Crystal record: LaZrNi2Ge2 (P-3m1)

The starting structure is a calculated one from the Alexandria database (agm004751590).

Method
VASP relaxed the cell in r2SCAN, with PBE PAW potentials (Ni, Ge_d, Zr_sv, La), a 500 eV cutoff, Gaussian smearing of 0.1 eV. That geometry also served for the hybrid HSE06 (VASP). A copy was also relaxed with PBEsol (VASP).

Computing times, on virtual CPUs of a shared Intel Xeon server
Method | k-points | One run
r2SCAN (VASP) | 10×10×5 | not given
PBEsol (VASP) | 10×10×5 | not given
HSE06 (VASP) | 8×8×4 | not given
RPA@r2SCAN (VASP) | n/a | not given
PBEsol+DMFT (w2dynamics) | 12×12×6 | 6 min on 8 CPUs
One run is the wall time to compute the 6-atom cell from scratch, at fixed geometry with those k-points, plus any analysis of its bands, orbitals and charges, which differs between methods. HSE06 (VASP) takes its exact exchange from every second k-point along each axis. The RPA's time for a cell covers about twenty starts of its program, on the primitive cell and several k-meshes, which count as one run. DMFT's k-points and times are for primitive cells, which can have fewer atoms, and one run covers its bands and all the iterations of its loop.

The properties listed below are for a state with no moment on Ni. HSE06 tends to make a metal's bands too wide and its moments too large, so a GGA is often nearer to measurement. The density of states is a broadened average over interpolated bands, and can be 20% or more from the value at the Fermi level itself.

Properties
Formation energy (eV/atom): r2SCAN gives −0.825, PBEsol gives −0.814
Volume per atom (Å³): r2SCAN gives 18.37, PBEsol gives 17.89
Density of states at E_F (states/eV per atom): r2SCAN gives 0.52, HSE06 gives 0.33, PBEsol gives 0.59

It has no band gap in r2SCAN. It has none in HSE06 either. VdW-DF2 in the program VASP disagrees on the volume per atom, giving 20.00 Å³. Dynamical mean-field theory (PBEsol+DMFT in w2dynamics; U = 8.5 eV and J = 0.93 eV on Ni d; no 4f states) describes the paramagnet at 600 K. Such results depend on U and J. The paramagnet is a Fermi liquid. It has a mass enhancement of 1.2 and no large unscreened d moment.

Stability
At 0 K, the machine-learned potential MACE-MPA-0 finds no imaginary vibration in a supercell of 24 atoms. The RPA's numerical error is about 5 meV per atom in a crystal with a clear gap and 15 in one without, or at times three times that, so it doesn't resolve smaller differences. Its formation energies count from magnetic elements whose own energies can be 0.1 to 0.2 eV per atom off. In RPA@r2SCAN (VASP), at the r2SCAN geometry, this crystal's formation energy from the elements is −0.775 eV/atom.

Structure
The crystal is trigonal (P-3m1). Its primitive cell in JSON:
{"lattice_angstrom": [[4.1882, 0.0, 0.0], [-2.0941, 3.6271, 0.0], [0.0, 0.0, 7.2545]], "species": ["Ni", "Ni", "Ge", "Ge", "Zr", "La"], "fractional": [[0.3333, 0.6667, 0.325], [0.6667, 0.3333, 0.675], [0.3333, 0.6667, 0.7114], [0.6667, 0.3333, 0.2886], [0.0, 0.0, 0.5], [0.0, 0.0, 0.0]]}